Relaxed structures: CuRuBr6

In CuRuBr6, every Cu atom was replaced by Cr, Mn or Co. Each began in the structure of CuRuBr6, and the atoms and the lattice relaxed within its symmetry.

CuRuBr6 (C2/m), spin-polarized, relaxed in rev-vdW-DF2 (VASP) (doubtful):
{"group": "C2/m", "cell": {"a": 6.605, "b": 10.518, "c": 6.611, "beta": 113.72}, "sites": [["Br", "4i", 0.2164, 0.5, 0.2767], ["Br", "8j", 0.2396, 0.1609, 0.245], ["Cu", "2a", 0, 0, 0], ["Ru", "2d", 0, 0.5, 0.5]]}

CrRuBr6 (C2/m), spin-polarized, unstable to distortion according to a learned potential, relaxed in rev-vdW-DF2 (VASP):
{"group": "C2/m", "cell": {"a": 6.249, "b": 11.174, "c": 6.246, "beta": 109.41}, "sites": [["Br", "4i", 0.2444, 0.5, 0.2536], ["Br", "8j", 0.2479, 0.1557, 0.2488], ["Cr", "2a", 0, 0, 0], ["Ru", "2d", 0, 0.5, 0.5]]}

MnRuBr6 (C2/m), spin-polarized, relaxed in rev-vdW-DF2 (VASP):
{"group": "C2/m", "cell": {"a": 6.371, "b": 11.078, "c": 6.367, "beta": 111.34}, "sites": [["Br", "4i", 0.2335, 0.5, 0.2634], ["Br", "8j", 0.2463, 0.1576, 0.2485], ["Mn", "2a", 0, 0, 0], ["Ru", "2d", 0, 0.5, 0.5]]}

CoRuBr6 (C2/m), spin-polarized, relaxed in rev-vdW-DF2 (VASP) (doubtful):
{"group": "C2/m", "cell": {"a": 6.344, "b": 10.71, "c": 6.351, "beta": 111.08}, "sites": [["Br", "4i", 0.2326, 0.5, 0.2609], ["Br", "8j", 0.2347, 0.1545, 0.2395], ["Co", "2a", 0, 0, 0], ["Ru", "2d", 0, 0.5, 0.5]]}

MnRuBr6 (C2/m), held on the lattice of CuRuBr6, spin-polarized, relaxed in r2SCAN+rVV10 (VASP):
{"group": "C2/m", "cell": {"a": 6.556, "b": 10.744, "c": 6.579, "beta": 113.7}, "sites": [["Br", "4i", 0.2239, 0.5, 0.2777], ["Br", "8j", 0.2475, 0.3357, 0.7483], ["Mn", "2a", 0, 0, 0], ["Ru", "2d", 0, 0.5, 0.5]]}

MnRuBr6 (C2/m), held on the lattice of CuRuBr6, spin-polarized, relaxed in rev-vdW-DF2 (VASP):
{"group": "C2/m", "cell": {"a": 6.605, "b": 10.518, "c": 6.611, "beta": 113.72}, "sites": [["Br", "4i", 0.2216, 0.5, 0.273], ["Br", "8j", 0.2426, 0.1634, 0.2468], ["Mn", "2a", 0, 0, 0], ["Ru", "2d", 0, 0.5, 0.5]]}
